Relaxed structures: MnFe2Ni2

Films of MnFe2Ni2 with (110) faces were cut to different thicknesses. Each has the bulk's composition, and bare surfaces. The in-plane lattice was held at the bulk's, and all atoms relaxed.

MnFe2Ni2 (P4/mmm), spin-polarized, relaxed in r2SCAN:
{"group": "P4/mmm", "cell": {"a": 2.608, "c": 17.365}, "sites": [["Fe", "2g", 0, 0, 0.1092], ["Fe", "2g", 0, 0, 0.3032], ["Mn", "1b", 0, 0, 0.5], ["Mn", "1c", 0.5, 0.5, 0], ["Ni", "2h", 0.5, 0.5, 0.2065], ["Ni", "2h", 0.5, 0.5, 0.3996]]}

MnFe2Ni2 (P4/mmm), spin-polarized, relaxed in PBEsol (doubtful):
{"group": "P4/mmm", "cell": {"a": 2.445, "c": 17.711}, "sites": [["Fe", "2g", 0, 0, 0.0981], ["Fe", "2g", 0, 0, 0.2992], ["Mn", "1b", 0, 0, 0.5], ["Mn", "1c", 0.5, 0.5, 0], ["Ni", "2h", 0.5, 0.5, 0.1987], ["Ni", "2h", 0.5, 0.5, 0.4008]]}

The (110) surface of MnFe2Ni2 (P4/mmm), 3.5 Å film, spin-polarized, relaxed in r2SCAN:
20
Lattice="17.3736 0 0 0 3.6877 0 0 0 14.7289" pbc="T T F"
Fe 5.398 1.844 6.28
Mn 8.687 1.844 6.315
Fe 11.976 1.844 6.28
Mn 0 0 6.417
Ni 3.91 0 6.556
Ni 6.879 0 6.563
Ni 10.494 0 6.563
Ni 13.463 0 6.556
Fe 2.14 1.844 6.577
Fe 15.234 1.844 6.577
Fe 2.14 0 8.152
Fe 15.234 0 8.152
Ni 3.91 1.844 8.173
Ni 6.879 1.844 8.166
Ni 10.494 1.844 8.166
Ni 13.463 1.844 8.173
Mn 0 1.844 8.311
Fe 5.398 0 8.448
Mn 8.687 0 8.414
Fe 11.976 0 8.448

The (110) surface of MnFe2Ni2 (P4/mmm), 3.5 Å film, spin-polarized, relaxed in PBEsol:
20
Lattice="17.7101 0 0 0 3.458 0 0 0 14.7289" pbc="T T F"
Mn 8.855 1.729 6.278
Mn 0 0 6.413
Ni 3.75 0 6.548
Ni 7.165 0 6.543
Ni 10.545 0 6.543
Ni 13.96 0 6.548
Fe 5.446 1.729 6.468
Fe 12.264 1.729 6.468
Fe 1.985 1.729 6.557
Fe 15.726 1.729 6.557
Fe 1.985 0 8.172
Fe 15.726 0 8.172
Ni 3.75 1.729 8.181
Ni 7.165 1.729 8.186
Ni 10.545 1.729 8.186
Ni 13.96 1.729 8.181
Fe 5.446 0 8.261
Fe 12.264 0 8.261
Mn 0 1.729 8.315
Mn 8.855 0 8.451

The (110) surface of MnFe2Ni2 (P4/mmm), 5.2 Å film, spin-polarized, relaxed in r2SCAN:
30
Lattice="17.3736 0 0 0 3.6877 0 0 0 16.4578" pbc="T T F"
Mn 8.687 1.844 6.116
Mn 0 0 6.276
Ni 6.973 0 6.436
Ni 10.4 0 6.436
Fe 2.1 1.844 6.44
Fe 5.32 1.844 6.437
Fe 12.053 1.844 6.437
Fe 15.274 1.844 6.44
Ni 3.664 0 6.544
Ni 13.71 0 6.544
Fe 1.87 0 8.229
Fe 5.381 0 8.229
Mn 8.687 0 8.229
Fe 11.993 0 8.229
Fe 15.503 0 8.229
Mn 0 1.844 8.229
Ni 3.63 1.844 8.229
Ni 7.098 1.844 8.229
Ni 10.275 1.844 8.229
Ni 13.744 1.844 8.229
Ni 3.664 0 9.914
Ni 13.71 0 9.914
Ni 6.973 0 10.021
Ni 10.4 0 10.021
Fe 2.1 1.844 10.018
Fe 5.32 1.844 10.021
Fe 12.053 1.844 10.021
Fe 15.274 1.844 10.018
Mn 0 0 10.182
Mn 8.687 1.844 10.342

The (110) surface of MnFe2Ni2 (P4/mmm), 5.2 Å film, spin-polarized, relaxed in PBEsol (doubtful):
30
Lattice="17.7101 0 0 0 3.458 0 0 0 16.4578" pbc="T T F"
Mn 8.855 1.729 6.151
Mn 0 0 6.446
Ni 7.107 0 6.479
Ni 10.603 0 6.479
Fe 1.966 1.729 6.524
Fe 5.399 1.729 6.463
Fe 12.311 1.729 6.463
Fe 15.744 1.729 6.524
Ni 3.659 0 6.554
Ni 14.051 0 6.554
Fe 1.887 0 8.229
Fe 5.427 0 8.229
Mn 8.855 0 8.229
Fe 12.283 0 8.229
Fe 15.823 0 8.229
Mn 0 1.729 8.229
Ni 3.679 1.729 8.229
Ni 7.183 1.729 8.229
Ni 10.527 1.729 8.229
Ni 14.031 1.729 8.229
Ni 3.659 0 9.904
Ni 14.051 0 9.904
Fe 1.966 1.729 9.933
Fe 15.744 1.729 9.933
Mn 0 0 10.011
Ni 7.107 0 9.979
Ni 10.603 0 9.979
Fe 5.399 1.729 9.995
Fe 12.311 1.729 9.995
Mn 8.855 1.729 10.307

The (110) surface of MnFe2Ni2 (P4/mmm), 6.9 Å film, spin-polarized, relaxed in r2SCAN:
40
Lattice="17.3736 0 0 0 3.6877 0 0 0 18.1867" pbc="T T F"
Mn 8.687 1.844 5.979
Mn 0 0 6.185
Ni 6.877 0 6.362
Ni 10.497 0 6.362
Fe 2.137 1.844 6.396
Fe 5.269 1.844 6.42
Fe 12.105 1.844 6.42
Fe 15.236 1.844 6.396
Ni 3.721 0 6.544
Ni 13.653 0 6.544
Mn 8.687 0 8.037
Mn 0 1.844 8.086
Ni 7.113 1.844 8.124
Ni 10.261 1.844 8.124
Fe 1.856 0 8.157
Fe 15.518 0 8.157
Ni 3.605 1.844 8.245
Ni 13.769 1.844 8.245
Fe 5.403 0 8.265
Fe 11.97 0 8.265
Ni 3.605 0 9.942
Ni 13.769 0 9.942
Fe 5.403 1.844 9.922
Fe 11.97 1.844 9.922
Fe 1.856 1.844 10.03
Fe 15.518 1.844 10.03
Mn 0 0 10.101
Ni 7.113 0 10.063
Ni 10.261 0 10.063
Mn 8.687 1.844 10.15
Ni 3.721 1.844 11.643
Ni 13.653 1.844 11.643
Fe 2.137 0 11.791
Fe 5.269 0 11.767
Fe 12.105 0 11.767
Fe 15.236 0 11.791
Ni 6.877 1.844 11.824
Ni 10.497 1.844 11.824
Mn 0 1.844 12.002
Mn 8.687 0 12.208

The (110) surface of MnFe2Ni2 (P4/mmm), 6.9 Å film, spin-polarized, relaxed in PBEsol (doubtful):
40
Lattice="17.7101 0 0 0 3.458 0 0 0 18.1867" pbc="T T F"
Mn 8.855 1.729 6.055
Mn 0 0 6.389
Ni 7.075 0 6.443
Ni 10.635 0 6.443
Fe 1.96 1.729 6.495
Fe 5.329 1.729 6.463
Fe 12.381 1.729 6.463
Fe 15.75 1.729 6.495
Ni 3.615 0 6.572
Ni 14.095 0 6.572
Mn 8.855 0 8.097
Mn 0 1.729 8.134
Fe 1.791 0 8.22
Fe 5.398 0 8.214
Fe 12.312 0 8.214
Fe 15.92 0 8.22
Ni 7.154 1.729 8.18
Ni 10.556 1.729 8.18
Ni 3.599 1.729 8.253
Ni 14.111 1.729 8.253
Ni 3.599 0 9.934
Ni 14.111 0 9.934
Ni 7.154 0 10.006
Ni 10.556 0 10.006
Fe 1.791 1.729 9.967
Fe 5.398 1.729 9.972
Fe 12.312 1.729 9.972
Fe 15.92 1.729 9.967
Mn 0 0 10.053
Mn 8.855 1.729 10.089
Ni 3.615 1.729 11.614
Ni 14.095 1.729 11.614
Fe 1.96 0 11.691
Fe 5.329 0 11.724
Fe 12.381 0 11.724
Fe 15.75 0 11.691
Ni 7.075 1.729 11.744
Ni 10.635 1.729 11.744
Mn 0 1.729 11.797
Mn 8.855 0 12.132
